Relaxed structures: MgInF5

In MgInF5, one In atom in 4 was replaced by Tl or Pb. All runs used one cell of 28 atoms, in which the atoms and the lattice relaxed.

MgInF5 (C2/c), relaxed in HSE06:
{"group": "C2/c", "cell": {"a": 8.688, "b": 6.394, "c": 7.321, "beta": 114.56}, "sites": [["F", "4e", 0, 0.1108, 0.75], ["F", "8f", 0.0153, 0.3104, 0.4608], ["F", "8f", 0.2461, 0.038, 0.1313], ["In", "4e", 0, 0.4491, 0.75], ["Mg", "4a", 0, 0, 0]]}

MgInF5 (C2/c), relaxed in r2SCAN+rVV10:
{"group": "C2/c", "cell": {"a": 8.628, "b": 6.357, "c": 7.245, "beta": 114.31}, "sites": [["F", "4e", 0, 0.1077, 0.75], ["F", "8f", 0.0184, 0.3102, 0.4623], ["F", "8f", 0.2448, 0.0425, 0.1323], ["In", "4e", 0, 0.4467, 0.75], ["Mg", "4a", 0, 0, 0]]}

Tl substituting for In in MgInF5 (C2/c), 1 in 4, relaxed in HSE06:
28
Lattice="0 -6.4124 0 1.291 3.2062 6.7003 -8.7337 0 -0.0021" pbc="T T T"
F -4.594 -5.198 0.166
F -0.256 -1.975 0.278
F -2.611 -3.453 0.867
F -7.027 -0.215 0.889
In -0.769 -3.521 1.675
F -5.136 -2.59 1.674
Tl -5.136 -0.345 1.674
F -0.769 0.716 1.675
F -7.661 -3.453 2.481
F -3.245 -0.215 2.459
F -1.282 -1.975 3.072
F -5.677 1.214 3.182
Mg -5.922 -3.214 3.374
Mg -1.494 0.015 3.358
F -1.77 -4.407 3.593
F -6.194 -1.258 3.678
F -4.152 -2.969 4.2
F 0.223 0.262 4.244
In -2.311 -2.876 5
F -2.299 -0.697 4.992
In -6.67 0.33 5.048
F -6.682 -3.903 5.056
F -0.47 -2.945 5.806
F -4.828 0.237 5.848
F -2.786 1.948 6.37
F -7.211 -1.2 6.454
Mg 1.247 -3.191 6.692
Mg -3.058 -0.008 6.674

Tl substituting for In in MgInF5 (C2/c), 1 in 4, relaxed in PBEsol:
28
Lattice="0 -6.4247 0 1.303 3.2123 6.6945 -8.7301 0 -0.0185" pbc="T T T"
F -4.606 -5.206 0.145
F -0.264 -1.981 0.266
F -2.612 -3.475 0.864
F -7.04 -0.234 0.888
In -0.766 -3.535 1.671
F -5.131 -2.608 1.662
Tl -5.131 -0.352 1.662
F -0.766 0.711 1.671
F -3.222 -0.234 2.437
F -7.649 -3.475 2.46
F -1.267 -1.981 3.076
F -5.656 1.218 3.179
Mg -5.915 -3.218 3.358
Mg -1.483 0.015 3.353
F -1.77 -4.416 3.577
F -6.195 -1.259 3.656
F -4.147 -2.959 4.188
F 0.227 0.279 4.247
F -6.668 -3.903 5.037
In -2.301 -2.874 4.985
F -2.291 -0.69 4.981
In -6.657 0.338 5.034
F -0.455 -2.934 5.79
F -4.811 0.253 5.831
F -7.188 -1.204 6.441
F -2.763 1.954 6.363
Mg 1.255 -3.197 6.684
Mg -3.043 -0.006 6.66

Tl substituting for In in MgInF5 (C2/c), 1 in 4, relaxed in r2SCAN:
28
Lattice="0 -6.3975 0 1.3003 3.1988 6.6719 -8.7083 0 -0.0191" pbc="T T T"
F -4.6 -5.183 0.145
F -0.269 -1.971 0.266
F -2.609 -3.466 0.859
F -7.026 -0.237 0.883
In -0.763 -3.525 1.666
F -5.118 -2.605 1.656
Tl -5.118 -0.356 1.656
F -0.763 0.701 1.666
F -3.21 -0.237 2.429
F -7.626 -3.466 2.453
F -1.257 -1.971 3.065
F -5.636 1.214 3.167
Mg -5.899 -3.205 3.347
Mg -1.481 0.015 3.34
F -1.771 -4.398 3.565
F -6.187 -1.255 3.646
F -4.14 -2.94 4.172
F 0.222 0.283 4.231
F -6.65 -3.879 5.02
In -2.294 -2.857 4.967
F -2.285 -0.68 4.964
In -6.641 0.341 5.017
F -0.449 -2.916 5.772
F -4.795 0.259 5.812
F -2.748 1.944 6.338
F -7.164 -1.2 6.419
Mg -3.036 -0.007 6.637
Mg 1.254 -3.184 6.663

Tl substituting for In in MgInF5 (C2/c), 1 in 4, relaxed in r2SCAN+rVV10:
28
Lattice="0 -6.3726 0 1.2993 3.1863 6.6506 -8.6746 0 -0.0243" pbc="T T T"
F -4.599 -5.162 0.138
F -0.283 -1.963 0.262
F -2.605 -3.469 0.858
F -7.007 -0.254 0.886
F -5.097 -2.6 1.647
Tl -5.097 -0.358 1.647
In -0.759 -3.515 1.66
F -0.759 0.694 1.66
F -7.589 -3.469 2.437
F -3.186 -0.254 2.409
F -1.236 -1.963 3.058
F -5.594 1.21 3.157
Mg -5.875 -3.193 3.332
Mg -1.473 0.015 3.328
F -1.777 -4.382 3.548
F -6.177 -1.25 3.626
F -4.127 -2.911 4.158
F 0.217 0.299 4.223
In -2.282 -2.843 4.949
F -2.276 -0.673 4.945
F -6.619 -3.86 5
In -6.612 0.343 4.996
F -0.437 -2.888 5.747
F -4.767 0.275 5.788
F -2.718 1.936 6.32
F -7.117 -1.196 6.397
Mg 1.253 -3.171 6.642
Mg -3.02 -0.007 6.614

Pb substituting for In in MgInF5 (C2/c), 1 in 4, spin-polarized, relaxed in HSE06:
28
Lattice="0 -6.4331 0 1.295 3.2166 6.7278 -8.7932 0 0.0043" pbc="T T T"
F -4.599 -5.234 0.133
F -0.246 -1.973 0.294
F -2.619 -3.451 0.864
F -7.126 -0.102 0.869
In -0.775 -3.528 1.682
F -5.172 -2.701 1.685
Pb -5.172 -0.37 1.685
F -0.775 0.731 1.682
F -7.725 -3.451 2.505
F -3.218 -0.102 2.5
F -1.305 -1.973 3.071
F -5.745 1.199 3.236
Mg -5.978 -3.245 3.409
Mg -1.47 0.024 3.383
F -1.742 -4.407 3.61
F -6.247 -1.294 3.741
F -4.179 -2.994 4.206
F 0.241 0.258 4.264
In -2.33 -2.891 4.996
F -2.302 -0.708 5.005
F -6.747 -3.925 5.092
In -6.719 0.326 5.101
F -0.497 -2.958 5.829
F -4.87 0.223 5.89
F -2.802 1.923 6.356
F -7.307 -1.19 6.487
Mg 1.214 -3.192 6.71
Mg -3.071 -0.029 6.688

Pb substituting for In in MgInF5 (C2/c), 1 in 4, spin-polarized, relaxed in PBEsol:
28
Lattice="0 -6.446 0 1.3065 3.223 6.7198 -8.7932 0 -0.0108" pbc="T T T"
F -4.611 -5.244 0.112
F -0.252 -1.98 0.283
F -2.621 -3.467 0.863
F -7.143 -0.11 0.87
In -0.773 -3.543 1.679
F -5.169 -2.718 1.673
Pb -5.169 -0.383 1.673
F -0.773 0.728 1.679
F -7.717 -3.467 2.483
F -3.195 -0.11 2.477
F -1.293 -1.98 3.074
F -5.728 1.202 3.235
Mg -5.973 -3.252 3.392
Mg -1.459 0.023 3.376
F -1.741 -4.418 3.596
F -6.246 -1.294 3.717
F -4.176 -2.987 4.19
F 0.248 0.272 4.265
In -2.322 -2.889 4.979
F -2.294 -0.701 4.994
F -6.738 -3.924 5.072
In -6.709 0.334 5.087
F -0.486 -2.951 5.812
F -4.856 0.236 5.876
F -2.786 1.929 6.349
F -7.291 -1.195 6.47
Mg 1.22 -3.2 6.701
Mg -3.059 -0.029 6.674

Pb substituting for In in MgInF5 (C2/c), 1 in 4, spin-polarized, relaxed in r2SCAN:
28
Lattice="0 -6.4173 0 1.301 3.2086 6.6965 -8.7742 0 -0.0072" pbc="T T T"
F -4.601 -5.224 0.114
F -0.25 -1.967 0.289
F -2.618 -3.459 0.854
F -7.126 -0.093 0.871
In -0.772 -3.532 1.673
F -5.159 -2.724 1.67
Pb -5.159 -0.387 1.67
F -0.772 0.714 1.673
F -7.7 -3.459 2.485
F -3.192 -0.093 2.469
F -1.293 -1.967 3.058
F -5.716 1.193 3.226
Mg -5.962 -3.241 3.385
Mg -1.46 0.024 3.365
F -1.74 -4.398 3.582
F -6.247 -1.295 3.716
F -4.172 -2.971 4.176
F 0.238 0.277 4.253
In -2.318 -2.874 4.963
F -2.296 -0.693 4.974
F -6.72 -3.901 5.062
In -6.699 0.335 5.073
F -0.48 -2.932 5.79
F -4.845 0.238 5.86
F -2.769 1.913 6.32
F -7.277 -1.189 6.454
Mg 1.218 -3.184 6.678
Mg -3.055 -0.033 6.651

Pb substituting for In in MgInF5 (C2/c), 1 in 4, spin-polarized, relaxed in r2SCAN+rVV10:
28
Lattice="0 -6.3936 0 1.299 3.1968 6.6714 -8.7456 0 -0.0101" pbc="T T T"
F -4.601 -5.206 0.109
F -0.258 -1.959 0.285
F -2.613 -3.459 0.85
F -7.111 -0.101 0.88
In -0.768 -3.524 1.667
F -5.141 -2.722 1.662
Pb -5.141 -0.392 1.662
F -0.768 0.706 1.667
F -3.172 -0.101 2.443
F -7.669 -3.459 2.473
F -1.279 -1.959 3.048
F -5.682 1.188 3.214
Mg -5.941 -3.23 3.37
Mg -1.454 0.024 3.351
F -1.745 -4.383 3.564
F -6.24 -1.291 3.697
F -4.161 -2.945 4.158
F 0.231 0.29 4.244
In -2.309 -2.86 4.942
F -6.691 -3.882 5.043
F -2.293 -0.686 4.951
In -6.675 0.337 5.052
F -0.469 -2.907 5.76
F -4.822 0.252 5.837
F -2.744 1.906 6.297
F -7.239 -1.186 6.431
Mg -3.043 -0.033 6.625
Mg 1.216 -3.173 6.653
